Relaxed structures from a DFT study of P on O's site in GeO2 (P42/mnm)

They can include metastable forms and reference structures, such as a clean host or a free molecule. Learned potentials proposed many of the starting structures, and made any amorphous part.

A periodic cell (Ge32O63P, net moment 1 μB), relaxed in DD-RSH-CAM:
96
Lattice="0 8.8233 -5.7402 8.8233 0 -5.7402 -8.8233 0 -5.7402" pbc="T T T"
O 0.793 7.888 -15.743
Ge -4.391 8.816 -14.357
Ge -0.002 4.431 -14.347
O -1.374 7.439 -14.338
O 0.884 3.667 -12.944
O -0.874 5.276 -12.906
Ge -2.199 6.621 -12.9
Ge 2.216 6.622 -12.921
O -3.551 7.963 -12.909
O 0.844 7.968 -12.91
O 5.266 7.954 -12.916
P 1.119 1.447 -11.479
O -1.311 3.019 -11.479
Ge -4.397 4.413 -11.48
Ge 0.017 4.456 -11.48
O 5.745 5.746 -11.479
O -3.061 5.777 -11.479
O 1.363 5.796 -11.479
O -5.792 7.504 -11.479
O -1.353 7.474 -11.479
O 3.067 7.47 -11.479
Ge -0.01 8.813 -11.48
Ge 4.412 8.82 -11.479
O -3.54 3.567 -10.058
O -5.255 5.271 -10.059
O -0.874 5.276 -10.053
Ge -2.2 6.621 -10.059
O -0.948 0.765 -9.984
Ge -2.198 2.187 -10.039
O 5.288 3.579 -10.023
O 0.884 3.667 -10.015
O 3.573 5.276 -10.025
Ge -6.615 6.613 -10.039
Ge 2.216 6.622 -10.037
Ge 6.574 6.571 -10.008
O -3.551 7.963 -10.049
O 0.844 7.967 -10.049
O 5.266 7.954 -10.043
Ge 2.353 2.283 -9.935
O -5.722 3.084 -8.68
Ge -0.006 0.002 -8.591
O -3.073 1.369 -8.604
O 5.75 1.369 -8.614
O -1.338 3.048 -8.616
Ge -4.384 4.433 -8.627
Ge -0.002 4.431 -8.611
Ge 4.44 4.433 -8.592
O -7.457 5.771 -8.613
O -3.071 5.759 -8.632
O 1.366 5.772 -8.606
O 5.752 5.759 -8.586
O -1.374 7.439 -8.621
O -5.762 7.481 -8.615
O 3.061 7.481 -8.603
Ge -4.391 8.816 -8.602
O 1.373 1.365 -8.536
O 3.1 3.084 -8.539
Ge -6.469 2.282 -7.284
O -0.862 0.843 -7.164
O 3.575 0.846 -7.167
O -5.203 0.863 -7.195
Ge -2.203 2.213 -7.18
Ge 6.625 2.187 -7.179
O -3.536 3.579 -7.196
O 0.853 3.577 -7.167
O 5.283 3.567 -7.16
O -5.25 5.276 -7.194
O -0.869 5.256 -7.179
O 3.568 5.27 -7.161
Ge -2.25 6.571 -7.21
Ge 2.209 6.613 -7.179
O 0.794 7.888 -7.215
Ge 2.189 2.192 -7.136
Ge -4.379 0.002 -5.739
O 1.341 1.343 -5.739
O 5.77 1.347 -5.739
O -3.051 1.368 -5.739
O -5.658 3.12 -5.739
O -1.353 3.058 -5.739
O 3.058 3.051 -5.739
Ge -4.391 4.431 -5.739
Ge -0.001 4.406 -5.739
O 1.348 5.775 -5.739
O -1.44 7.367 -5.739
Ge -0.172 8.556 -5.739
O -0.862 0.843 -4.314
O 3.575 0.846 -4.312
O -5.203 0.863 -4.284
Ge -2.202 2.213 -4.298
Ge 2.189 2.192 -4.342
O 0.854 3.577 -4.311
O -0.869 5.256 -4.299
Ge -0.006 0.002 -2.887
O 1.373 1.365 -2.942
O -1.338 3.048 -2.862
O -0.948 0.764 -1.494
